Relaxed structures: Nb2O5

The crystal structure of Nb2O5 was changed from C2/c to C2/m or P21/m. The composition was held, and the atoms and the lattice relaxed within each structure's symmetry.

Nb2O5 (C2/c), relaxed in PBE+D3(BJ) (VASP):
{"group": "C2/c", "cell": {"a": 12.821, "b": 4.894, "c": 5.577, "beta": 104.62}, "sites": [["Nb", "8f", 0.1401, 0.2413, 0.7511], ["O", "4e", 0, 0.1028, 0.75], ["O", "8f", 0.1094, 0.4453, 0.4722], ["O", "8f", 0.2056, 0.0708, 0.1285]]}

Nb2O5 (C2/m), relaxed in PBE+D3(BJ) (VASP):
{"group": "C2/m", "cell": {"a": 12.94, "b": 3.825, "c": 3.983, "beta": 90.66}, "sites": [["Nb", "4i", 0.146, 0, 0.0647], ["O", "2a", 0, 0, 0], ["O", "4i", 0.148, 0, 0.513], ["O", "4i", 0.1846, 0.5, 0.0036]]}
